Monoclinic HfTi2RuO8 from first principles

HfTi2RuO8 was derived from HfTi2VO8 (Pm; itself made from TiO2 by substitution) by replacing V by Ru.

The geometry is from r2SCAN (our DFT code, 500 eV cutoff) under symmetry constraints. Single-point runs followed with the hybrid HSE06 (our DFT code). Values from PBEsol (our DFT code) and the machine-learned potential MACE-MPA-0 follow a separate relaxation.

Computing times, on virtual CPUs of a shared Intel Xeon (Granite Rapids) server
Method | k-points | One run
r2SCAN (our DFT code) | 8×11×4 | 2.4 min on 16 CPUs
r2SCAN (VASP) | 8×11×4 | not given
PBEsol (our DFT code) | 8×11×4 | 1.8 min on 12 CPUs
r2SCAN (our DFT code, second run) | 8×11×4 | 2.9 min on 6 CPUs
HSE06 (our DFT code) | 4×6×2 | 88 s on 16 CPUs
MACE-MPA-0 | n/a | under 1 s on 1 CPU
One run is the wall time to compute the 12-atom cell from scratch, at fixed geometry with those k-points, plus any analysis of its bands, orbitals and charges, which differs between methods.

The density of states is a broadened average over interpolated bands, and can be 20% or more from the value at the Fermi level itself. The spins were started parallel, and another order may lie lower.

Property | Method and value
Band gap (eV) | r2SCAN gives 0.25, HSE06 gives 1.72, PBEsol gives 0.00
Formation energy (eV/atom) | r2SCAN gives −2.836
Spin moment per atom (μB) | r2SCAN gives 0.17, HSE06 gives 0.17, PBEsol gives 0.04
Volume per atom (Å³) | r2SCAN gives 11.02, MACE-MPA-0 gives 11.33
Density of states within 0.4 eV of E_F (states/eV per atom) | PBEsol gives 0.34

The r2SCAN gap is so narrow that the bands may be crossed or inverted. Local-orbital PBEsol in the program CP2K has no result, as it failed a test of convergence.

At 0 K, MACE-MPA-0 finds it unstable, with imaginary vibration at the zone centre (down to 160i cm⁻¹).

The crystal is monoclinic (Pm). Its primitive cell in extended XYZ format, in Å:
12
Lattice="4.6316 0 0.0231 0 3.0799 0 0.0058 0 9.2741" pbc="T T T"
O 1.39 1.54 5.996
O 0.96 0 8.303
O 3.73 0 5.542
O 3.19 1.54 7.809
O 1.447 1.54 1.522
O 0.884 0 3.765
O 3.672 0 0.985
O 3.216 1.54 3.285
Ti 2.333 0 2.405
Ti 0.035 1.54 4.629
Ru 2.331 0 6.876
Hf 0.003 1.54 0.005